Tetragonal AgLiCaS2 from first principles

This crystal was modelled from KLiZnS2 (I-4m2) by replacing K by Ag, then replacing Zn by Be, then replacing Be by Ca.

How was it computed?
VASP relaxed the cell in PBEsol, with PBE PAW potentials (Li_sv, S, Ca_sv, Ag), a 520 eV cutoff, Gaussian smearing of 0.1 eV. That geometry also served for the hybrid HSE06@PBE (GPAW) and r2SCAN (VASP). A copy was also relaxed with the machine-learned potential PET-OMat-S.

Computing times, on virtual CPUs of a shared server
Method | k-points | One run
PBEsol (VASP) | 11×11×11 | not given
r2SCAN (VASP) | 11×11×11 | not given
HSE06@PBE (GPAW) | 6×6×6 | 8.1 min on 4 CPUs
PET-OMat-S | n/a | under 1 s on 1 CPU
One run is the wall time to compute the 5-atom cell from scratch, at fixed geometry with those k-points, plus any analysis of its bands, orbitals and charges, which differs between methods.

A machine-learned potential finds that this structure, once disturbed, distorts and gains at least 385 meV per atom. The formation energy's elemental references include the S8 molecule.

Where are the atoms?
Tetragonal, I-4m2 (No. 119), with a = 4.152 Å, c = 12.431 Å
Li 2c (0, 1/2, 1/4)
S 4e (0, 0, 0.3725)
Ag 2a (0, 0, 0)
Ca 2d (1/2, 0, 1/4)

Ag has 8 S at 3.34 Å.

What is known of its stability?
At 0 K, PBEsol finds it unstable, with imaginary vibration at the zone centre (down to 94i cm⁻¹).

What does the calculation predict?
Property | Method and value
Band gap (eV) | PBEsol gives 0.67, HSE06@PBE gives 1.62, r2SCAN gives 1.20
Formation energy (eV/atom) | PBEsol gives −0.685, PET-OMat-S gives −0.740
Volume per atom (Å³) | PBEsol gives 21.43, PET-OMat-S gives 23.06
Harmonic-mean electron mass (m_e) | PBEsol gives 0.229, r2SCAN gives 0.272
Highest TO phonon at Γ (cm⁻¹) | PBEsol gives 388, PET-OMat-S gives 365

In PBEsol the gap is indirect; the valence edge is mainly S p; the conduction edge is mainly Ag s and S s.